Magnetic moments of TbFe6In4Si2 (P6/mmm)

The starting structure is that of DyMn6Sn4Ge2 (P6/mmm), with Dy replaced by Tb, Mn replaced by Fe, Sn replaced by In, and Ge replaced by Si.

VASP relaxed the atoms and the lattice in PBE, with PBE PAW potentials (Si, Fe_pv, In_d, Tb_3), a 520 eV cutoff, Gaussian smearing of 0.1 eV and 6×6×2 k-points along the computed cell's own vectors. The spins are collinear and spin–orbit coupling is left out, so no moment has an orbital part. An atom's moment is the part within a sphere round it, so the atoms' moments needn't add up to the cell's. In a test, such moments on V to Ni lay typically 0.2 to 0.4 μB from measured ordered moments. In a test, a search of spin orders like the one below ended with antiparallel spins for three in four known antiferromagnets, and with parallel ones for seven in eight ferromagnets.

Computing times, on virtual CPUs of a shared Intel Xeon server
Method | k-points | Work | Runs | Total CPU time
PBE (VASP) | 6×6×2 | 1 cell of 26 atoms, relaxed | 7 | 6.1 h
A total includes any relaxation, mostly from another method's geometry, and further runs for band edges, spin states, other properties or references, whose cells and meshes can differ.

The 4f electrons of Tb are frozen in the core, as in Tb³⁺, so no computed moment includes theirs. By Hund's rules the free ion has 9 μB, from spin and orbit together, and a crystal's field can lower that. The PBE formation energy is against the pure elements, each relaxed by the same method, and has no fitted corrections. In a test on known compounds, such values lay typically 0.05 eV per atom from measured enthalpies, and over 0.18 in one case of ten. It doesn't show whether the crystal is stable against other compounds.

Property | Method and value
Net spin moment of the 26-atom cell, without the 4f electrons of Tb | PBE gives 0.00 μB
Formation energy | PBE gives −0.195 eV/atom
Volume | PBE gives 15.64 Å³ per atom

In PBE the state given has antiparallel spins that cancel, and no gap or one of under 0.1 eV. Its spins started with sizes of 3 μB on Fe. The cell was doubled to hold this order. The crystal was first relaxed from a start with parallel spins, and two other patterns of signs were then tried at that geometry. The lower lay 2 meV per atom of Fe below the first state, so it was relaxed in its turn and is the one given. The first had parallel spins, with a net moment of 19.97 μB for this cell. So small a difference leaves the true order open. The relaxation kept the symmetry of the atoms and their starting spins. Any distortions of under 0.02 Å were then averaged out.

The crystal is hexagonal (P6/mmm). Its 26-atom cell in POSCAR format:
TbFe6In4Si2
1.0
5.1784 0 0
-2.5892 4.4846 0
0 0 17.5056
Si Fe In Tb
4 12 8 2
Direct
0.3333 0.6667 0
0.6667 0.3333 0
0.3333 0.6667 0.5
0.6667 0.3333 0.5
0.5 0 0.1092
0.5 0 0.3908
0 0.5 0.1092
0 0.5 0.3908
0.5 0.5 0.1092
0.5 0.5 0.3908
0.5 0 0.6092
0.5 0 0.8908
0 0.5 0.6092
0 0.5 0.8908
0.5 0.5 0.6092
0.5 0.5 0.8908
0.3333 0.6667 0.25
0.6667 0.3333 0.25
0 0 0.1685
0 0 0.3315
0.3333 0.6667 0.75
0.6667 0.3333 0.75
0 0 0.6685
0 0 0.8315
0 0 0
0 0 0.5

Spin moments in μB, without the 4f electrons of Tb, in the same order of atoms:
PBE: −0.07 −0.07 0.07 0.07 1.84 −1.84 1.84 −1.84 1.84 −1.84 −1.84 1.84 −1.84 1.84 −1.84 1.84 0.00 0.00 −0.07 0.07 0.00 0.00 0.07 −0.07 −0.24 0.24